Relaxed structures: BiPd

A uniaxial stress strained BiPd along [1-100]. Positive strain is tensile. The atoms and the rest of the lattice relaxed, so that the only stress is the imposed one.

BiPd (P63/mmc), +0.8% uniaxial strain along [1-100], relaxed in PBEsol (VASP):
{"group": "Cmcm", "cell": {"a": 4.242, "b": 7.443, "c": 5.606}, "sites": [["Bi", "4c", 0, 0.3318, 0.25], ["Pd", "4a", 0, 0, 0]]}

BiPd (P63/mmc), +1.6% uniaxial strain along [1-100], relaxed in PBEsol (VASP):
{"group": "Cmcm", "cell": {"a": 4.221, "b": 7.502, "c": 5.597}, "sites": [["Bi", "4c", 0, 0.3302, 0.25], ["Pd", "4a", 0, 0, 0]]}

BiPd (P63/mmc), +2.4% uniaxial strain along [1-100], relaxed in PBEsol (VASP):
{"group": "Cmcm", "cell": {"a": 4.199, "b": 7.561, "c": 5.59}, "sites": [["Bi", "4c", 0, 0.3287, 0.25], ["Pd", "4a", 0, 0, 0]]}

BiPd (P63/mmc), +2.4% uniaxial strain along [1-100], other dimensions held, relaxed in PBEsol (VASP):
{"group": "Cmcm", "cell": {"a": 4.263, "b": 7.561, "c": 5.617}, "sites": [["Bi", "4c", 0, 0.3306, 0.25], ["Pd", "4a", 0, 0, 0]]}
